Relaxed structures: CaScBi2

In CaScBi2, one Bi atom in 14 was replaced by Sn or Sb. All runs used one cell of 28 atoms, in which the atoms and the lattice relaxed.

CaScBi2 (R-3m), relaxed in PBEsol:
{"group": "R-3m", "cell": {"a": 4.3, "c": 22.05}, "sites": [["Bi", "6c", 0, 0, 0.2411], ["Ca", "3a", 0, 0, 0], ["Sc", "3b", 0, 0, 0.5]]}

CaScBi2 (R-3m), relaxed in HSE06:
{"group": "R-3m", "cell": {"a": 4.35, "c": 22.288}, "sites": [["Bi", "6c", 0, 0, 0.2406], ["Ca", "3a", 0, 0, 0], ["Sc", "3b", 0, 0, 0.5]]}

Sn substituting for Bi in CaScBi2 (R-3m), 1 in 14, relaxed in r2SCAN:
{"group": "R3", "cell": {"a": 11.75, "c": 21.792}, "sites": [["Bi", "3a", 0, 0, 0.3803], ["Bi", "9b", 0.046, 0.2393, 0.5623], ["Bi", "9b", 0.0486, 0.2311, 0.0432], ["Bi", "9b", 0.1397, 0.7089, 0.8988], ["Bi", "9b", 0.1651, 0.7326, 0.3889], ["Ca", "3a", 0, 0, 0.1436], ["Ca", "9b", 0.0627, 0.2517, 0.8088], ["Ca", "9b", 0.1407, 0.7087, 0.14], ["Sc", "3a", 0, 0, 0.6383], ["Sc", "9b", 0.0454, 0.2378, 0.3047], ["Sc", "9b", 0.1081, 0.7269, 0.6458], ["Sn", "3a", 0, 0, 0.9601]]}

Sn substituting for Bi in CaScBi2 (R-3m), 1 in 14, relaxed in PBEsol:
{"group": "R3", "cell": {"a": 11.599, "c": 21.466}, "sites": [["Bi", "3a", 0, 0, 0.62], ["Bi", "9b", 0.0417, 0.8076, 0.7671], ["Bi", "9b", 0.0669, 0.833, 0.2777], ["Bi", "9b", 0.141, 0.4272, 0.1046], ["Bi", "9b", 0.1501, 0.4372, 0.6236], ["Ca", "3a", 0, 0, 0.8575], ["Ca", "9b", 0.0449, 0.8078, 0.5274], ["Ca", "9b", 0.1494, 0.4198, 0.8553], ["Sc", "3a", 0, 0, 0.362], ["Sc", "9b", 0.051, 0.6078, 0.687], ["Sc", "9b", 0.1397, 0.4275, 0.3613], ["Sn", "3a", 0, 0, 0.0487]]}

Sn substituting for Bi in CaScBi2 (R-3m), 1 in 14, relaxed in HSE06:
{"group": "R3", "cell": {"a": 11.733, "c": 21.825}, "sites": [["Bi", "3a", 0, 0, 0.3794], ["Bi", "9b", 0.046, 0.2392, 0.5624], ["Bi", "9b", 0.0482, 0.2302, 0.0424], ["Bi", "9b", 0.1397, 0.7086, 0.8993], ["Bi", "9b", 0.1669, 0.734, 0.3889], ["Ca", "3a", 0, 0, 0.1438], ["Ca", "9b", 0.0636, 0.2513, 0.8095], ["Ca", "9b", 0.1407, 0.7088, 0.1397], ["Sc", "3a", 0, 0, 0.6379], ["Sc", "9b", 0.0457, 0.2385, 0.3046], ["Sc", "9b", 0.1069, 0.7275, 0.646], ["Sn", "3a", 0, 0, 0.9601]]}

Sb substituting for Bi in CaScBi2 (R-3m), 1 in 14, relaxed in r2SCAN:
{"group": "R3", "cell": {"a": 11.536, "c": 22.132}, "sites": [["Bi", "3a", 0, 0, 0.6161], ["Bi", "9b", 0.0455, 0.8065, 0.2836], ["Bi", "9b", 0.0474, 0.8095, 0.765], ["Bi", "9b", 0.1406, 0.428, 0.6153], ["Bi", "9b", 0.1436, 0.4288, 0.0977], ["Ca", "3a", 0, 0, 0.8572], ["Ca", "9b", 0.0483, 0.8102, 0.5237], ["Ca", "9b", 0.1454, 0.4332, 0.8559], ["Sb", "3a", 0, 0, 0.0986], ["Sc", "3a", 0, 0, 0.3568], ["Sc", "9b", 0.0453, 0.8136, 0.0252], ["Sc", "9b", 0.1428, 0.4287, 0.3572]]}

Sb substituting for Bi in CaScBi2 (R-3m), 1 in 14, relaxed in PBEsol:
{"group": "R3", "cell": {"a": 11.362, "c": 22.004}, "sites": [["Bi", "3a", 0, 0, 0.616], ["Bi", "9b", 0.045, 0.8056, 0.2836], ["Bi", "9b", 0.0477, 0.8096, 0.7652], ["Bi", "9b", 0.1401, 0.4277, 0.6152], ["Bi", "9b", 0.1438, 0.4289, 0.0976], ["Ca", "3a", 0, 0, 0.8574], ["Ca", "9b", 0.0485, 0.8104, 0.5236], ["Ca", "9b", 0.1453, 0.4337, 0.856], ["Sb", "3a", 0, 0, 0.0989], ["Sc", "3a", 0, 0, 0.3564], ["Sc", "9b", 0.0449, 0.814, 0.0253], ["Sc", "9b", 0.1431, 0.4288, 0.3573]]}

Sb substituting for Bi in CaScBi2 (R-3m), 1 in 14, relaxed in HSE06:
{"group": "R3", "cell": {"a": 11.496, "c": 22.244}, "sites": [["Bi", "3a", 0, 0, 0.6164], ["Bi", "9b", 0.0451, 0.8058, 0.2841], ["Bi", "9b", 0.0476, 0.8095, 0.7646], ["Bi", "9b", 0.1403, 0.4277, 0.6157], ["Bi", "9b", 0.1436, 0.4288, 0.0971], ["Ca", "3a", 0, 0, 0.8573], ["Ca", "9b", 0.0483, 0.8103, 0.5236], ["Ca", "9b", 0.1454, 0.4334, 0.856], ["Sb", "3a", 0, 0, 0.0985], ["Sc", "3a", 0, 0, 0.3567], ["Sc", "9b", 0.0452, 0.8141, 0.0254], ["Sc", "9b", 0.1431, 0.4289, 0.3573]]}
